Relaxed structures: Ti

The outermost plane of Ti on both faces of a (0001) film of Ti was replaced by Al, Cu or Ta. The film has 5 atoms in its cell. They relaxed, at the in-plane lattice that an earlier step gave it.

A (0001) film of Ti, about 12 Å thick, relaxed in PBEsol (GPAW):
5
Lattice="2.8968 0 0 -1.4484 2.5087 0 0 0 22.1632" pbc="T T F"
Ti 0 1.672 6.586
Ti 1.448 0.836 8.727
Ti 0 1.672 11.082
Ti 1.448 0.836 13.436
Ti 0 1.672 15.578

A (0001) film of Ti, about 12 Å thick, with Al for the outermost Ti, relaxed in PBEsol (GPAW):
5
Lattice="2.8968 0 0 -1.4484 2.5087 0 0 0 21.958" pbc="T T F"
Al 0 1.672 6.413
Ti 1.448 0.836 8.718
Ti 0 1.672 10.979
Ti 1.448 0.836 13.24
Al 0 1.672 15.545

A (0001) film of Ti, about 12 Å thick, with Cu for the outermost Ti, relaxed in PBEsol (GPAW):
5
Lattice="2.8968 0 0 -1.4484 2.5087 0 0 0 21.958" pbc="T T F"
Cu 0 1.672 6.74
Ti 1.448 0.836 8.718
Ti 0 1.672 10.979
Ti 1.448 0.836 13.24
Cu 0 1.672 15.218

A (0001) film of Ti, about 12 Å thick, with Ta for the outermost Ti, relaxed in PBEsol (GPAW):
5
Lattice="2.8968 0 0 -1.4484 2.5087 0 0 0 21.958" pbc="T T F"
Ta 0 1.672 6.337
Ti 1.448 0.836 8.642
Ti 0 1.672 10.979
Ti 1.448 0.836 13.316
Ta 0 1.672 15.621
